Nb4Co3Ir (Pm)

Nb4Co3Ir was built from NbCo (Pnma) by replacing 25% of the Co by Ir in an ordered pattern.

How was it computed?
We optimised the atoms and lattice with plane-wave r2SCAN in VASP, keeping the symmetry. For comparison we relaxed it with PBEsol (VASP) and the machine-learned potential MACE-MPA-0.

Computing times, on virtual CPUs of a shared AMD EPYC server
Method | k-points | One run
r2SCAN (VASP) | 7×10×8 | not given
PBEsol (VASP) | 7×10×8 | not given
MACE-MPA-0 | n/a | under 1 s on 1 CPU
PBEsol+DMFT (w2dynamics) | 8×8×6 | 29 min on 16 CPUs
One run is the wall time to compute the 8-atom cell from scratch, at fixed geometry with those k-points, plus any analysis of its bands, orbitals and charges, which differs between methods. DMFT's k-points and times are for primitive cells, which can have fewer atoms, and one run covers its bands and all the iterations of its loop.

The properties listed below are for a state with no moment on Co. The density of states is a broadened average over interpolated bands, and can be 20% or more from the value at the Fermi level itself.

What does the calculation predict?
Property | Method and value
Formation energy (eV/atom) | r2SCAN gives −0.178, PBEsol gives −0.244, MACE-MPA-0 gives −0.199
Volume per atom (Å³) | r2SCAN gives 14.85, PBEsol gives 14.42, MACE-MPA-0 gives 15.13
Bulk modulus (GPa) | MACE-MPA-0 gives 194
Density of states within 0.4 eV of E_F (states/eV per atom) | r2SCAN gives 0.73, PBEsol gives 0.81

It has no band gap in r2SCAN, and the states at the Fermi level are mainly Co d and Nb d. Dynamical mean-field theory (PBEsol+DMFT in w2dynamics; U = 7.3 eV and J = 0.88 eV on Co d; U = 3 eV and J = 0.48 eV on Nb d) describes the paramagnet at 600 K. Such results depend on U and J. The paramagnet is a Fermi liquid. It has a mass enhancement of 1.2 and no large unscreened d moment.

What is known of its stability?
At 0 K, MACE-MPA-0 finds it unstable, with imaginary vibration in a supercell of 64 atoms (down to 75i cm⁻¹).

Where are the atoms?
The crystal is monoclinic, Pm (No. 6), with a = 5.130 Å, b = 4.089 Å, c = 5.666 Å, β = 91.0°. Its sites are Ir 1a (0.345, 0, 0.048); Co 1b (0.667, 1/2, 0.945), 1b (0.844, 1/2, 0.452), 1a (0.153, 0, 0.549); Nb 1a (0.859, 0, 0.178), 1b (0.124, 1/2, 0.822), 1b (0.369, 1/2, 0.340), 1a (0.640, 0, 0.666).